Relaxed structures: CrMn3S6

In CrMn3S6, one Mn atom in 9 (site 2 of 2) was replaced by Ti, Zn or Pb. All runs used one cell of 30 atoms, in which the atoms and the lattice relaxed.

CrMn3S6 (R-3), spin-polarized, relaxed in r2SCAN:
{"group": "R-3", "cell": {"a": 6.063, "c": 16.614}, "sites": [["Cr", "3b", 0, 0, 0.5], ["Mn", "3a", 0, 0, 0], ["Mn", "6c", 0, 0, 0.3246], ["S", "18f", 0.001, 0.6837, 0.5848]]}

CrMn3S6 (R-3), spin-polarized, relaxed in HSE06:
{"group": "R-3", "cell": {"a": 6.15, "c": 16.846}, "sites": [["Cr", "3b", 0, 0, 0.5], ["Mn", "3a", 0, 0, 0], ["Mn", "6c", 0, 0, 0.3224], ["S", "18f", 0.002, 0.3092, 0.4138]]}

Ti substituting for Mn (site 2 of 2) in CrMn3S6 (R-3), 1 in 9, spin-polarized, relaxed in r2SCAN:
30
Lattice="-6.076 0 0 3.038 -5.262 0 0 0 16.7049" pbc="T T T"
Mn 0 0 0.023
Mn 0 -3.508 0.172
S -4.003 -3.422 1.384
S -1.111 -1.755 1.384
S -4 -0.084 1.384
Cr -3.038 -1.754 2.78
S -2.076 -3.419 4.184
S -4.961 -1.754 4.184
S -2.077 -0.089 4.184
Mn 0 0 5.387
Mn 0 -3.508 5.545
Mn -3.038 -1.754 5.696
S -1.132 -5.256 6.895
S 2.08 -3.615 6.895
S -0.948 -1.653 6.895
Cr 0 0 8.318
S -2.094 -3.593 9.746
S -5.103 -1.652 9.746
S -1.917 -0.017 9.746
Mn 0 -3.508 10.966
Mn -3.038 -1.754 11.135
Ti 0 0 11.297
S -0.984 -5.187 12.543
S 1.946 -3.52 12.543
S -0.962 -1.816 12.543
Cr 0 -3.508 13.944
S 0.959 -5.155 15.375
S -1.906 -3.515 15.375
S 0.947 -1.854 15.375
Mn -3.038 -1.754 16.575

Ti substituting for Mn (site 2 of 2) in CrMn3S6 (R-3), 1 in 9, spin-polarized, relaxed in PBEsol:
30
Lattice="-5.6664 0 0 2.8332 -4.9073 0 0 0 16.1257" pbc="T T T"
Mn 0 0 0.045
Mn 0 -3.272 0.112
S -3.749 -3.257 1.353
S -0.971 -1.618 1.353
S -3.78 -0.032 1.353
Cr -2.833 -1.636 2.692
S -1.884 -3.239 4.039
S -4.696 -1.657 4.039
S -1.92 -0.012 4.039
Mn 0 -3.272 5.348
Mn 0 0 5.274
Mn -2.833 -1.636 5.439
S -0.966 -4.883 6.667
S 1.878 -3.302 6.667
S -0.913 -1.63 6.667
Cr 0 0 7.987
S -1.879 -3.215 9.349
S -4.678 -1.672 9.349
S -1.942 -0.02 9.349
Mn 0 -3.272 10.669
Mn -2.833 -1.636 10.751
Ti 0 0 10.782
S -0.873 -4.897 12.128
S 1.844 -3.215 12.128
S -0.971 -1.703 12.128
Cr 0 -3.272 13.506
S 0.961 -4.873 14.845
S -1.867 -3.303 14.845
S 0.906 -1.639 14.845
Mn -2.833 -1.636 16.077

Ti substituting for Mn (site 2 of 2) in CrMn3S6 (R-3), 1 in 9, spin-polarized, relaxed in HSE06:
30
Lattice="-6.1549 0 0 3.0775 -5.3303 0 0 0 16.8878" pbc="T T T"
Mn 0 0 0.014
Mn 0 -3.554 0.196
S -4.053 -3.429 1.377
S -1.159 -1.796 1.377
S -4.02 -0.106 1.377
Cr -3.077 -1.777 2.797
S -2.139 -3.429 4.249
S -4.978 -1.763 4.249
S -2.116 -0.138 4.249
Mn 0 0 5.418
Mn 0 -3.554 5.608
Mn -3.077 -1.777 5.795
S -4.014 -3.696 6.952
S -0.947 -1.628 6.952
S -4.271 -0.006 6.952
Cr 0 0 8.429
S -2.157 -3.686 9.876
S -5.191 -1.619 9.876
S -1.884 -0.025 9.876
Mn 0 -3.554 11.05
Mn -3.077 -1.777 11.27
Ti 0 0 11.459
S -1.02 -5.239 12.68
S 1.969 -3.594 12.68
S -0.949 -1.828 12.68
Cr 0 -3.554 14.056
S 0.933 -5.168 15.557
S -1.865 -3.554 15.557
S 0.932 -1.938 15.557
Mn -3.077 -1.777 16.707

Zn substituting for Mn (site 2 of 2) in CrMn3S6 (R-3), 1 in 9, spin-polarized, relaxed in r2SCAN:
30
Lattice="-6.0644 0 0 3.0322 -5.2519 0 0 0 16.5546" pbc="T T T"
Mn 0 0 0.027
Mn 0 -3.501 0.145
S -4.002 -3.415 1.374
S -1.106 -1.758 1.374
S -3.989 -0.078 1.374
Cr -3.032 -1.751 2.769
S -2.076 -3.414 4.183
S -4.951 -1.747 4.183
S -2.07 -0.091 4.183
Mn 0 0 5.399
Mn 0 -3.501 5.544
Mn -3.032 -1.751 5.689
S -1.132 -5.251 6.886
S 2.081 -3.606 6.886
S -0.95 -1.646 6.886
Cr 0 0 8.354
S -2.02 -3.499 9.62
S 1.012 -1.753 9.62
S -2.024 0 9.62
Mn 0 -3.501 10.842
Mn -3.032 -1.751 10.946
Zn 0 0 11.355
S -0.868 -5.164 12.32
S 1.874 -3.421 12.32
S -1.006 -1.918 12.32
Cr 0 -3.501 13.779
S 0.978 -5.147 15.212
S -1.914 -3.525 15.212
S 0.936 -1.831 15.212
Mn -3.032 -1.751 16.407

Zn substituting for Mn (site 2 of 2) in CrMn3S6 (R-3), 1 in 9, spin-polarized, relaxed in PBEsol:
30
Lattice="-5.7526 0 0 2.8763 -4.9819 0 0 0 15.8017" pbc="T T T"
Mn 0 0 0.045
Mn 0 -3.321 0.113
S -3.799 -3.296 1.322
S -0.999 -1.642 1.322
S -3.831 -0.044 1.322
Cr -2.876 -1.661 2.656
S -1.913 -3.287 3.995
S -4.766 -1.682 3.995
S -1.95 -0.014 3.995
Mn 0 0 5.221
Mn 0 -3.321 5.281
Mn -2.876 -1.661 5.369
S -0.967 -4.956 6.57
S 1.9 -3.341 6.57
S -0.933 -1.666 6.57
Cr 0 0 7.921
S -1.913 -3.269 9.133
S -4.751 -1.691 9.133
S -1.966 -0.022 9.133
Mn 0 -3.321 10.376
Mn -2.876 -1.661 10.432
Zn 0 0 10.768
S -0.818 -4.972 11.794
S 1.839 -3.204 11.794
S -1.021 -1.787 11.794
Cr 0 -3.321 13.16
S 0.973 -4.931 14.536
S -1.88 -3.359 14.536
S 0.908 -1.674 14.536
Mn -2.876 -1.661 15.731

Zn substituting for Mn (site 2 of 2) in CrMn3S6 (R-3), 1 in 9, spin-polarized, relaxed in HSE06:
30
Lattice="-6.1432 0 0 3.0716 -5.3202 0 0 0 16.7489" pbc="T T T"
Mn 0 0 0.076
Mn 0 -3.547 0.202
S -4.082 -3.445 1.419
S -1.119 -1.812 1.419
S -4.014 -0.063 1.419
Cr -3.072 -1.773 2.771
S -2.15 -3.425 4.27
S -4.963 -1.745 4.27
S -2.102 -0.15 4.27
Mn 0 0 5.444
Mn 0 -3.547 5.618
Mn -3.072 -1.773 5.768
S -3.989 -3.664 6.934
S -0.976 -1.622 6.934
S -4.25 -0.034 6.934
Cr 0 0 8.476
S 1.053 -5.28 9.702
S -2.027 -3.592 9.702
S 0.974 -1.768 9.702
Mn 0 -3.547 10.927
Mn -3.072 -1.773 11.037
Zn 0 0 11.483
S -0.873 -5.174 12.425
S 1.846 -3.489 12.425
S -0.973 -1.977 12.425
Cr 0 -3.547 13.919
S 0.957 -5.128 15.443
S -1.848 -3.585 15.443
S 0.891 -1.927 15.443
Mn -3.072 -1.773 16.564

Pb substituting for Mn (site 2 of 2) in CrMn3S6 (R-3), 1 in 9, spin-polarized, relaxed in r2SCAN:
30
Lattice="-6.1747 0 0 3.0873 -5.3474 0 0 0 16.7068" pbc="T T T"
Mn 0 0 0.121
Mn 0 -3.565 0.228
S -4.067 -3.461 1.417
S -1.144 -1.792 1.417
S -4.051 -0.095 1.417
Cr -3.087 -1.782 2.806
S -2.121 -3.453 4.211
S -5.017 -1.784 4.211
S -2.124 -0.11 4.211
Mn 0 0 5.382
Mn 0 -3.565 5.56
Mn -3.087 -1.782 5.702
S -4.041 -3.67 6.871
S -0.976 -1.664 6.871
S -4.245 -0.013 6.871
Cr 0 0 8.3
S 1.07 -5.292 9.633
S -2.03 -3.628 9.633
S 0.96 -1.775 9.633
Mn -3.087 -1.782 10.838
Mn 0 -3.565 10.888
Pb 0 0 11.641
S -0.527 -5.256 12.466
S 1.728 -3.176 12.466
S -1.201 -2.263 12.466
Cr 0 -3.565 14.036
S 1.006 -5.219 15.453
S -1.935 -3.609 15.453
S 0.93 -1.867 15.453
Mn -3.087 -1.782 16.595

Pb substituting for Mn (site 2 of 2) in CrMn3S6 (R-3), 1 in 9, spin-polarized, relaxed in PBEsol:
30
Lattice="-5.8548 0 0 2.9274 -5.0704 0 0 0 15.9369" pbc="T T T"
Mn 0 0 0.14
Mn 0 -3.38 0.187
S -3.868 -3.339 1.376
S -1.029 -1.68 1.376
S -3.886 -0.051 1.376
Cr -2.927 -1.69 2.696
S -1.953 -3.338 4.02
S -4.842 -1.71 4.02
S -1.987 -0.022 4.02
Mn 0 0 5.22
Mn 0 -3.38 5.275
Mn -2.927 -1.69 5.377
S -0.99 -5.041 6.549
S 1.933 -3.407 6.549
S -0.943 -1.692 6.549
Cr 0 0 7.851
S -1.948 -3.337 9.116
S -4.843 -1.715 9.116
S -1.991 -0.019 9.116
Mn 0 -3.38 10.334
Mn -2.927 -1.69 10.406
Pb 0 0 11.104
S -0.458 -5.028 11.884
S 1.656 -2.953 11.884
S -1.198 -2.16 11.884
Cr 0 -3.38 13.443
S 0.997 -4.99 14.766
S -1.892 -3.439 14.766
S 0.895 -1.712 14.766
Mn -2.927 -1.69 15.919

Pb substituting for Mn (site 2 of 2) in CrMn3S6 (R-3), 1 in 9, spin-polarized, relaxed in HSE06:
30
Lattice="-6.237 0 0 3.1185 -5.4014 0 0 0 16.9148" pbc="T T T"
Mn 0 0 0.178
Mn 0 -3.601 0.264
S -4.142 -3.479 1.449
S -1.153 -1.848 1.449
S -4.06 -0.075 1.449
Cr -3.119 -1.8 2.806
S -2.175 -3.438 4.293
S -5.008 -1.798 4.293
S -2.172 -0.165 4.293
Mn 0 0 5.415
Mn 0 -3.601 5.638
Mn -3.119 -1.8 5.798
S -4.051 -3.716 6.948
S -0.993 -1.65 6.948
S -4.311 -0.035 6.948
Cr 0 0 8.397
S 1.13 -5.317 9.769
S -2.051 -3.721 9.769
S 0.921 -1.764 9.769
Mn -3.119 -1.8 10.891
Mn 0 -3.601 11.017
Pb 0 0 11.735
S -0.579 -5.282 12.6
S 1.745 -3.262 12.6
S -1.166 -2.259 12.6
Cr 0 -3.601 14.193
S 0.994 -5.184 15.67
S -1.868 -3.67 15.67
S 0.874 -1.949 15.67
Mn -3.119 -1.8 16.745
